Orthorhombic LiRuO3 from first principles

The starting structure is a calculated one from the Open Quantum Materials Database.

Method
r2SCAN: meta-GGA DFT (our DFT code), gave the structure
HSE06: hybrid DFT (our DFT code), at the r2SCAN geometry
PBEsol: plane-wave DFT (our DFT code), relaxed for itself
MACE-MPA-0: machine-learned potential, relaxed for itself

Computing times, on virtual CPUs of a shared AMD EPYC server
Method | k-points | One run
r2SCAN (our DFT code) | 7×5×7 | 82 s on 1 CPU
r2SCAN (VASP) | 7×5×7 | not given
PBEsol (our DFT code) | 7×5×7 | 47 s on 1 CPU
r2SCAN (our DFT code, second run) | 7×5×7 | 50 s on 1 CPU
HSE06 (our DFT code) | 7×5×7 | 2.5 min on 8 CPUs
HISS (our DFT code) | 7×5×7 | 3.3 min on 8 CPUs
MACE-MPA-0 | n/a | under 1 s on 1 CPU
PBEsol+DMFT (w2dynamics) | 8×8×6 | not given
One run is the wall time to compute the 20-atom cell from scratch, at fixed geometry with those k-points, plus any analysis of its bands, orbitals and charges, which differs between methods. DMFT's k-points and times are for primitive cells, which can have fewer atoms, and one run covers its bands and all the iterations of its loop.

HSE06 tends to make a metal's bands too wide and its moments too large, so a GGA is often nearer to measurement. The density of states is a broadened average over interpolated bands, and can be 20% or more from the value at the Fermi level itself.

Structure
data_LiRuO3
_symmetry_space_group_name_H-M 'Pnma'
_symmetry_Int_Tables_number 62
_cell_length_a 5.178
_cell_length_b 7.27
_cell_length_c 4.991
_cell_angle_alpha 90
_cell_angle_beta 90
_cell_angle_gamma 90
loop_
_atom_site_label
_atom_site_fract_x
_atom_site_fract_y
_atom_site_fract_z
Li1 0.0403 0.25 0.4904
O1 0.0334 0.75 0.1303
O2 0.3171 0.0643 0.1758
Ru1 0 0 0

Properties
Formation energy (eV/atom): r2SCAN gives −1.396, PBEsol gives −1.352, MACE-MPA-0 gives −1.411
Volume per atom (Å³): r2SCAN gives 9.39, PBEsol gives 9.33, MACE-MPA-0 gives 9.83
Bulk modulus (GPa): PBEsol gives 145, MACE-MPA-0 gives 133
Density of states within 0.4 eV of E_F (states/eV per atom): r2SCAN gives 0.64, HSE06 gives 0.40, PBEsol gives 0.65
Shear modulus (GPa): PBEsol gives 94, MACE-MPA-0 gives 69
Debye temperature from elasticity (K): PBEsol gives 644, MACE-MPA-0 gives 562

It has no band gap in r2SCAN, and the states at the Fermi level are mainly Ru d and O p. It has none in HSE06 or HISS either. The hybrid HISS in our DFT code disagrees on the density of states within 0.4 eV of E_F, giving 0.22 states/eV per atom. Dynamical mean-field theory (PBEsol+DMFT in w2dynamics; U = 4.8 eV and J = 0.62 eV on Ru d; a static U of 8 eV on O p) describes the paramagnet at 600 K. Such results depend on U and J, and some true Mott insulators stay metals. The paramagnet is a metal whose quasiparticles are damped, so its mass enhancement is rough. It has a mass enhancement of 2.1 and unscreened d moments of up to 0.9 μB.

Stability
At 0 K, PBEsol finds it unstable, with imaginary vibration at the zone centre (down to 107i cm⁻¹).